Relaxed structures: Ga4Al3As7

One point defect at a time was put into Ga4Al3As7: Al vacancy (site 1 of 3); Ga vacancy (site 3 of 4); Ga vacancy (site 4 of 4). The perfect cell has 42 atoms. Its lattice was held, and the atoms relaxed.

Ga4Al3As7 (Cm), relaxed in PBEsol (GPAW):
{"group": "Cm", "cell": {"a": 6.967, "b": 4.024, "c": 23.09, "beta": 95.81}, "sites": [["Al", "2a", 0.2856, 0, 0.857], ["Al", "2a", 0.3571, 0.5, 0.5713], ["Al", "2a", 0.4999, 0.5, 0.9998], ["As", "2a", 0.0356, 0, 0.1069], ["As", "2a", 0.1072, 0.5, 0.8218], ["As", "2a", 0.1787, 0, 0.5361], ["As", "2a", 0.25, 0.5, 0.25], ["As", "2a", 0.3214, 0, 0.9643], ["As", "2a", 0.3928, 0.5, 0.6783], ["As", "2a", 0.4643, 0, 0.3928], ["Ga", "2a", 0.0715, 0.5, 0.7145], ["Ga", "2a", 0.1429, 0, 0.4287], ["Ga", "2a", 0.2142, 0.5, 0.1429], ["Ga", "2a", 0.4286, 0, 0.2857]]}

A neutral Al vacancy (site 1 of 3) in Ga4Al3As7 (Cm), 42-atom cell, spin-polarized, relaxed in PBEsol (GPAW):
41
Lattice="-0.001 -6.969 -0.001 -6.0348 -3.4854 0.001 -2.0057 -1.1652 -22.9716" pbc="T T T"
Al -6.033 -8.133 -22.928
Al -2.002 -1.167 -22.928
As -4.016 -6.782 -22.287
As -5.861 -3.58 -22.28
As -2.177 -3.583 -22.278
Al -4.016 -6.943 -19.816
Al -6.01 -3.492 -19.812
Al -2.021 -3.49 -19.812
As -4.017 -9.279 -18.957
As -6.034 -5.808 -18.954
As -1.998 -5.808 -18.955
Ga -4.018 -9.284 -16.482
Ga -6.035 -5.812 -16.479
Ga -2 -5.811 -16.481
As -6.031 -8.131 -15.619
As -2.007 -8.131 -15.62
As -4.018 -4.646 -15.636
Al -4.018 -4.647 -13.153
Al -6.033 -8.132 -13.142
Al -2.008 -1.165 -13.142
As -4.021 -6.969 -12.319
As -6.03 -3.488 -12.318
As -2.01 -3.487 -12.309
Ga -4.022 -6.971 -9.831
Ga -6.032 -3.488 -9.83
Ga -2.01 -3.488 -9.818
As -4.027 -9.292 -8.987
As -6.029 -5.808 -8.986
As -2.01 -5.816 -8.987
Ga -4.027 -9.294 -6.497
Ga -6.032 -5.811 -6.496
Ga -2.011 -5.817 -6.497
As -6.05 -8.128 -5.666
As -4.009 -4.643 -5.668
As -2.012 -1.183 -5.663
Ga -6.098 -8.105 -3.163
Ga -3.965 -4.62 -3.165
Ga -2.014 -1.239 -3.159
As -4.027 -6.977 -2.433
As -6.036 -3.493 -2.432
As -2.015 -3.496 -2.124

A neutral Ga vacancy (site 3 of 4) in Ga4Al3As7 (Cm), 42-atom cell, spin-polarized, relaxed in PBEsol (GPAW):
41
Lattice="-0.001 -6.969 -0.001 -6.0348 -3.4854 0.001 -2.0057 -1.1652 -22.9716" pbc="T T T"
As -4.018 -6.971 -22.155
As -6.027 -3.49 -22.153
As -2.007 -3.489 -22.147
Al -4.019 -6.971 -19.667
Al -6.029 -3.489 -19.666
Al -2.007 -3.488 -19.658
As -4.022 -9.293 -18.841
As -6.027 -5.809 -18.839
As -2.007 -5.815 -18.84
Ga -4.022 -9.294 -16.348
Ga -6.031 -5.811 -16.347
Ga -2.008 -5.813 -16.348
As -6.043 -8.129 -15.51
As -4.01 -4.644 -15.512
As -2.009 -1.177 -15.51
Al -6.094 -8.101 -13.012
Al -3.962 -4.616 -13.012
Al -2.01 -1.235 -13.011
As -4.023 -6.973 -12.298
As -6.033 -3.489 -12.297
As -2.011 -3.49 -12.011
Ga -4.023 -6.969 -9.813
Ga -6.031 -3.488 -9.812
As -2.01 -5.594 -9.154
As -3.834 -2.431 -9.151
As -6.222 -5.918 -9.15
Ga -6.044 -5.814 -6.687
Ga -2.01 -5.793 -6.69
Ga -4.009 -2.33 -6.688
As -6.032 -8.132 -5.817
As -2.01 -8.128 -5.818
As -4.023 -4.647 -5.816
Ga -6.026 -8.135 -3.343
Ga -2.01 -8.122 -3.345
Ga -4.028 -4.65 -3.343
As -4.022 -6.969 -2.488
As -6.033 -3.485 -2.487
As -2.01 -3.484 -2.506
Al -4.025 -6.969 -0.011
Al -6.035 -3.486 -0.01
Al -2.011 -3.484 -0.023

A neutral Ga vacancy (site 4 of 4) in Ga4Al3As7 (Cm), 42-atom cell, spin-polarized, relaxed in PBEsol (GPAW):
41
Lattice="-0.001 -6.969 -0.001 -6.0348 -3.4854 0.001 -2.0057 -1.1652 -22.9716" pbc="T T T"
Al -6.028 -8.135 -22.903
Al -4.022 -4.649 -22.903
Al -2.006 -1.171 -22.903
As -6.043 -10.453 -22.084
As -4.008 -6.968 -22.086
As -2.008 -3.503 -22.083
Al -6.091 -10.427 -19.578
Al -3.964 -6.942 -19.579
Al -2.01 -3.557 -19.576
As -6.033 -5.814 -18.859
As -4.021 -2.329 -18.859
As -2.01 -5.815 -18.579
Ga -4.022 -9.293 -16.378
Ga -6.029 -5.813 -16.377
As -6.218 -8.24 -15.71
As -2.008 -7.923 -15.714
As -3.837 -4.752 -15.711
Al -6.047 -8.14 -13.237
Al -2.008 -8.111 -13.24
Al -4.002 -4.656 -13.238
As -4.026 -6.973 -12.384
As -6.023 -3.489 -12.384
As -2.007 -3.476 -12.385
Ga -4.027 -6.974 -9.907
Ga -6.024 -3.49 -9.907
Ga -2.008 -3.477 -9.908
As -4.021 -9.293 -9.056
As -6.032 -5.809 -9.055
As -2.008 -5.808 -9.075
Ga -4.023 -9.293 -6.579
Ga -6.033 -5.81 -6.578
Ga -2.008 -5.807 -6.593
As -6.035 -8.133 -5.738
As -2.01 -8.129 -5.748
As -4.019 -4.648 -5.746
Ga -6.035 -8.132 -3.254
Ga -2.011 -8.13 -3.266
Ga -4.021 -4.648 -3.265
As -4.019 -6.968 -2.42
As -6.033 -3.491 -2.419
As -2.015 -3.483 -2.42
